Relaxed structures: InP

The crystal structure of InP was changed from zinc blende to wurtzite, WC type or rocksalt. The composition was held, and the atoms and the lattice relaxed within each structure's symmetry.

InP (P-6m2), unstable to distortion according to a learned potential, relaxed in PBEsol (VASP):
{"group": "P-6m2", "cell": {"a": 3.778, "c": 3.407}, "sites": [["In", "1a", 0, 0, 0], ["P", "1d", "1/3", "2/3", 0.5]]}
